Relaxed structures: Au6LiAg

A uniaxial stress strained Au6LiAg along [010]. Positive strain is tensile. Indices refer to the conventional cell of the ordered crystal (Cmmm). On the tetragonal axes of the simpler crystal in which Li and Ag aren't told apart, [010] is of the type <001>. The atoms and the rest of the lattice relaxed, so that the only stress is the imposed one.

Au6LiAg (Cmmm), relaxed in PBEsol (our DFT code):
{"group": "Cmmm", "cell": {"a": 5.661, "b": 8.218, "c": 5.668}, "sites": [["Ag", "2c", 0, 0.5, 0.5], ["Au", "2b", 0, 0.5, 0], ["Au", "2d", 0, 0, 0.5], ["Au", "8m", 0.25, 0.25, 0.2467], ["Li", "2a", 0, 0, 0]]}

Au6LiAg (Cmmm), relaxed in BEEF-vdW (VASP):
{"group": "Cmmm", "cell": {"a": 5.871, "b": 8.376, "c": 5.891}, "sites": [["Ag", "2c", 0, 0.5, 0.5], ["Au", "2b", 0, 0.5, 0], ["Au", "2d", 0, 0, 0.5], ["Au", "8m", 0.25, 0.25, 0.2454], ["Li", "2a", 0, 0, 0]]}

Au6LiAg (Cmmm), relaxed in HSE03+SOC (our DFT code):
{"group": "Cmmm", "cell": {"a": 5.688, "b": 8.345, "c": 5.714}, "sites": [["Ag", "2c", 0, 0.5, 0.5], ["Au", "2b", 0, 0.5, 0], ["Au", "2d", 0, 0, 0.5], ["Au", "8m", 0.25, 0.25, 0.2463], ["Li", "2a", 0, 0, 0]]}

Au6LiAg (Cmmm), -1.5% uniaxial strain along [010], relaxed in r2SCAN (our DFT code):
{"group": "Cmmm", "cell": {"a": 5.763, "b": 8.138, "c": 5.79}, "sites": [["Ag", "2c", 0, 0.5, 0.5], ["Au", "2b", 0, 0.5, 0], ["Au", "2d", 0, 0, 0.5], ["Au", "8m", 0.25, 0.25, 0.2455], ["Li", "2a", 0, 0, 0]]}

Au6LiAg (Cmmm), -1.5% uniaxial strain along [010], relaxed in PBEsol (our DFT code):
{"group": "Cmmm", "cell": {"a": 5.688, "b": 8.094, "c": 5.718}, "sites": [["Ag", "2c", 0, 0.5, 0.5], ["Au", "2b", 0, 0.5, 0], ["Au", "2d", 0, 0, 0.5], ["Au", "8m", 0.25, 0.25, 0.2462], ["Li", "2a", 0, 0, 0]]}

Au6LiAg (Cmmm), -1.5% uniaxial strain along [010], relaxed in HSE06 (our DFT code):
{"group": "Cmmm", "cell": {"a": 5.725, "b": 8.173, "c": 5.836}, "sites": [["Ag", "2c", 0, 0.5, 0.5], ["Au", "2b", 0, 0.5, 0], ["Au", "2d", 0, 0, 0.5], ["Au", "8m", 0.25, 0.25, 0.2453], ["Li", "2a", 0, 0, 0]]}

Au6LiAg (Cmmm), -0.75% uniaxial strain along [010], relaxed in r2SCAN (our DFT code):
{"group": "Cmmm", "cell": {"a": 5.742, "b": 8.2, "c": 5.771}, "sites": [["Ag", "2c", 0, 0.5, 0.5], ["Au", "2b", 0, 0.5, 0], ["Au", "2d", 0, 0, 0.5], ["Au", "8m", 0.25, 0.25, 0.2457], ["Li", "2a", 0, 0, 0]]}

Au6LiAg (Cmmm), -0.75% uniaxial strain along [010], relaxed in PBEsol (our DFT code):
{"group": "Cmmm", "cell": {"a": 5.674, "b": 8.156, "c": 5.693}, "sites": [["Ag", "2c", 0, 0.5, 0.5], ["Au", "2b", 0, 0.5, 0], ["Au", "2d", 0, 0, 0.5], ["Au", "8m", 0.25, 0.25, 0.2464], ["Li", "2a", 0, 0, 0]]}

Au6LiAg (Cmmm), -0.75% uniaxial strain along [010], relaxed in HSE06 (our DFT code):
{"group": "Cmmm", "cell": {"a": 5.703, "b": 8.236, "c": 5.819}, "sites": [["Ag", "2c", 0, 0.5, 0.5], ["Au", "2b", 0, 0.5, 0], ["Au", "2d", 0, 0, 0.5], ["Au", "8m", 0.25, 0.25, 0.2455], ["Li", "2a", 0, 0, 0]]}

Au6LiAg (Cmmm), +0.75% uniaxial strain along [010], relaxed in r2SCAN (our DFT code):
{"group": "Cmmm", "cell": {"a": 5.704, "b": 8.323, "c": 5.732}, "sites": [["Ag", "2c", 0, 0.5, 0.5], ["Au", "2b", 0, 0.5, 0], ["Au", "2d", 0, 0, 0.5], ["Au", "8m", 0.25, 0.25, 0.2461], ["Li", "2a", 0, 0, 0]]}

Au6LiAg (Cmmm), +0.75% uniaxial strain along [010], relaxed in PBEsol (our DFT code):
{"group": "Cmmm", "cell": {"a": 5.645, "b": 8.279, "c": 5.648}, "sites": [["Ag", "2c", 0, 0.5, 0.5], ["Au", "2b", 0, 0.5, 0], ["Au", "2d", 0, 0, 0.5], ["Au", "8m", 0.25, 0.25, 0.2469], ["Li", "2a", 0, 0, 0]]}

Au6LiAg (Cmmm), +0.75% uniaxial strain along [010], relaxed in HSE06 (our DFT code):
{"group": "Cmmm", "cell": {"a": 5.684, "b": 8.36, "c": 5.764}, "sites": [["Ag", "2c", 0, 0.5, 0.5], ["Au", "2b", 0, 0.5, 0], ["Au", "2d", 0, 0, 0.5], ["Au", "8m", 0.25, 0.25, 0.2461], ["Li", "2a", 0, 0, 0]]}

Au6LiAg (Cmmm), +1.5% uniaxial strain along [010], relaxed in r2SCAN (our DFT code):
{"group": "Cmmm", "cell": {"a": 5.688, "b": 8.385, "c": 5.711}, "sites": [["Ag", "2c", 0, 0.5, 0.5], ["Au", "2b", 0, 0.5, 0], ["Au", "2d", 0, 0, 0.5], ["Au", "8m", 0.25, 0.25, 0.2463], ["Li", "2a", 0, 0, 0]]}

Au6LiAg (Cmmm), +1.5% uniaxial strain along [010], relaxed in PBEsol (our DFT code):
{"group": "Cmmm", "cell": {"a": 5.631, "b": 8.341, "c": 5.63}, "sites": [["Ag", "2c", 0, 0.5, 0.5], ["Au", "2b", 0, 0.5, 0], ["Au", "2d", 0, 0, 0.5], ["Au", "8m", 0.25, 0.25, 0.2471], ["Li", "2a", 0, 0, 0]]}

Au6LiAg (Cmmm), +1.5% uniaxial strain along [010], relaxed in BEEF-vdW (VASP):
{"group": "Cmmm", "cell": {"a": 5.835, "b": 8.502, "c": 5.852}, "sites": [["Ag", "2c", 0, 0.5, 0.5], ["Au", "2b", 0, 0.5, 0], ["Au", "2d", 0, 0, 0.5], ["Au", "8m", 0.25, 0.25, 0.2458], ["Li", "2a", 0, 0, 0]]}

Au6LiAg (Cmmm), +1.5% uniaxial strain along [010], relaxed in r2SCAN+SOC (our DFT code):
{"group": "Cmmm", "cell": {"a": 5.663, "b": 8.407, "c": 5.669}, "sites": [["Ag", "2c", 0, 0.5, 0.5], ["Au", "2b", 0, 0.5, 0], ["Au", "2d", 0, 0, 0.5], ["Au", "8m", 0.25, 0.25, 0.2465], ["Li", "2a", 0, 0, 0]]}

Au6LiAg (Cmmm), +1.5% uniaxial strain along [010], relaxed in HSE06 (our DFT code):
{"group": "Cmmm", "cell": {"a": 5.693, "b": 8.422, "c": 5.709}, "sites": [["Ag", "2c", 0, 0.5, 0.5], ["Au", "2b", 0, 0.5, 0], ["Au", "2d", 0, 0, 0.5], ["Au", "8m", 0.25, 0.25, 0.2465], ["Li", "2a", 0, 0, 0]]}

Au6LiAg (Cmmm), +1.5% uniaxial strain along [010], relaxed in HSE03+SOC (our DFT code):
{"group": "Cmmm", "cell": {"a": 5.666, "b": 8.461, "c": 5.675}, "sites": [["Ag", "2c", 0, 0.5, 0.5], ["Au", "2b", 0, 0.5, 0], ["Au", "2d", 0, 0, 0.5], ["Au", "8m", 0.25, 0.25, 0.2467], ["Li", "2a", 0, 0, 0]]}

Au6LiAg (Cmmm), +1.5% uniaxial strain along [010], other dimensions held, relaxed in r2SCAN (our DFT code):
{"group": "Cmmm", "cell": {"a": 5.724, "b": 8.385, "c": 5.751}, "sites": [["Ag", "2c", 0, 0.5, 0.5], ["Au", "2b", 0, 0.5, 0], ["Au", "2d", 0, 0, 0.5], ["Au", "8m", 0.25, 0.25, 0.2463], ["Li", "2a", 0, 0, 0]]}

Au6LiAg (Cmmm), +1.5% uniaxial strain along [010], other dimensions held, relaxed in PBEsol (our DFT code):
{"group": "Cmmm", "cell": {"a": 5.661, "b": 8.341, "c": 5.668}, "sites": [["Ag", "2c", 0, 0.5, 0.5], ["Au", "2b", 0, 0.5, 0], ["Au", "2d", 0, 0, 0.5], ["Au", "8m", 0.25, 0.25, 0.247], ["Li", "2a", 0, 0, 0]]}

Au6LiAg (Cmmm), +1.5% uniaxial strain along [010], other dimensions held, relaxed in HSE06 (our DFT code):
{"group": "Cmmm", "cell": {"a": 5.692, "b": 8.422, "c": 5.794}, "sites": [["Ag", "2c", 0, 0.5, 0.5], ["Au", "2b", 0, 0.5, 0], ["Au", "2d", 0, 0, 0.5], ["Au", "8m", 0.25, 0.25, 0.2462], ["Li", "2a", 0, 0, 0]]}
